Relaxed structures: Ga3AlO6

A uniaxial stress strained Ga3AlO6 along [0001]. Positive strain is tensile. The atoms and the rest of the lattice relaxed, so that the only stress is the imposed one.

Ga3AlO6 (R3), -0.75% uniaxial strain along [0001], relaxed in PBEsol (VASP):
{"group": "R3", "cell": {"a": 4.956, "c": 13.242}, "sites": [["Al", "3a", 0, 0, 0.1493], ["Ga", "3a", 0, 0, 0.3597], ["Ga", "3a", 0, 0, 0.6441], ["Ga", "3a", 0, 0, 0.8557], ["O", "9b", 0.0043, 0.7043, 0.2472], ["O", "9b", 0.0141, 0.3163, 0.7499]]}

Ga3AlO6 (R3), +0.75% uniaxial strain along [0001], relaxed in PBEsol (VASP):
{"group": "R3", "cell": {"a": 4.94, "c": 13.442}, "sites": [["Al", "3a", 0, 0, 0.8502], ["Ga", "3a", 0, 0, 0.1452], ["Ga", "3a", 0, 0, 0.3553], ["Ga", "3a", 0, 0, 0.6411], ["O", "9b", 0.0309, 0.3502, 0.9166], ["O", "9b", 0.0373, 0.6709, 0.4195]]}

Ga3AlO6 (R3), +1.5% uniaxial strain along [0001], relaxed in PBEsol (VASP):
{"group": "R3", "cell": {"a": 4.932, "c": 13.543}, "sites": [["Al", "3a", 0, 0, 0.8499], ["Ga", "3a", 0, 0, 0.1456], ["Ga", "3a", 0, 0, 0.355], ["Ga", "3a", 0, 0, 0.6415], ["O", "9b", 0.0308, 0.3501, 0.9165], ["O", "9b", 0.0371, 0.6708, 0.4195]]}

Ga3AlO6 (R3), +1.5% uniaxial strain along [0001], other dimensions held, relaxed in PBEsol (VASP):
{"group": "R3", "cell": {"a": 4.948, "c": 13.543}, "sites": [["Al", "3a", 0, 0, 0.85], ["Ga", "3a", 0, 0, 0.1455], ["Ga", "3a", 0, 0, 0.3552], ["Ga", "3a", 0, 0, 0.6413], ["O", "9b", 0.0308, 0.3502, 0.9165], ["O", "9b", 0.0371, 0.6708, 0.4195]]}
